Relaxed structures: Sr3CoIrO6

In Sr3CoIrO6, every Co atom was replaced by Fe, Ni or Zn. Each began in the structure of Sr3CoIrO6, and the atoms and the lattice relaxed within its symmetry.

Sr3NiIrO6 (R-3c), spin-polarized, relaxed in PBEsol (VASP):
{"group": "R-3c", "cell": {"a": 9.472, "c": 11.232}, "sites": [["Ir", "6b", 0, 0, 0], ["Ni", "6a", 0, 0, 0.25], ["O", "36f", 0.0204, 0.1706, 0.3842], ["Sr", "18e", 0, 0.3633, 0.25]]}

Sr3ZnIrO6 (R-3c), spin-polarized, relaxed in PBEsol (VASP):
{"group": "R-3c", "cell": {"a": 9.534, "c": 11.268}, "sites": [["Ir", "6b", 0, 0, 0], ["O", "36f", 0.0185, 0.1721, 0.3867], ["Sr", "18e", 0, 0.3632, 0.25], ["Zn", "6a", 0, 0, 0.25]]}
